Trigonal SnMoRe2Te8 from first principles

SnMoRe2Te8 was built from WMoRe2S8 (P3m1; itself made from MoS2 by substitution) by replacing W by Sn, then replacing S by Te.

The geometry is from rev-vdW-DF2 (VASP, 450 eV cutoff) under symmetry constraints. Single-point runs followed with r2SCAN (GPAW) and LDA (GPAW).

Computing times, on virtual CPUs of a shared server
Method | k-points | One run
rev-vdW-DF2 (VASP) | 9×9×1 | not given
LDA (GPAW) | 9×9×1 | 20 min on 4 CPUs
r2SCAN (GPAW) | 9×9×1 | 7.3 min on 8 CPUs
One run is the wall time to compute the 12-atom cell from scratch, at fixed geometry with those k-points, plus any analysis of its bands, orbitals and charges, which differs between methods.

A machine-learned potential finds that this structure, once disturbed, distorts and gains at least 95 meV per atom. The density of states is a broadened average over interpolated bands, and can be 20% or more from the value at the Fermi level itself. The spins were started parallel, and another order may lie lower.

The crystal is trigonal (P3m1). Its primitive cell in extended XYZ format, in Å:
12
Lattice="3.6164 0 0 -1.8082 3.1319 0 0 0 28.2551" pbc="T T T"
Te 0 0 8.838
Te 1.808 1.044 5.511
Te 0 0 12.254
Te 1.808 1.044 2.078
Te 0 0 22.436
Te 1.808 1.044 19.161
Te 0 0 27.174
Te 1.808 1.044 15.589
Mo 0 0 17.369
Sn 1.808 1.044 24.764
Re 0 0 3.811
Re 1.808 1.044 10.545

Property | Method and value
Formation energy (eV/atom) | rev-vdW-DF2 gives 0.070
Spin moment per atom (μB) | rev-vdW-DF2 gives 0.06, r2SCAN gives 0.14, LDA gives 0.00
Volume per atom (Å³) | rev-vdW-DF2 gives 26.67
Density of states within 0.4 eV of E_F (states/eV per atom) | rev-vdW-DF2 gives 0.60, r2SCAN gives 0.43, LDA gives 0.62

It has no band gap in rev-vdW-DF2, and the states at the Fermi level are mainly Re d and Te p. With 12×12×2 k-points in place of 9×9×1, rev-vdW-DF2 converged to another spin state.

In rev-vdW-DF2 it is unstable against its elements.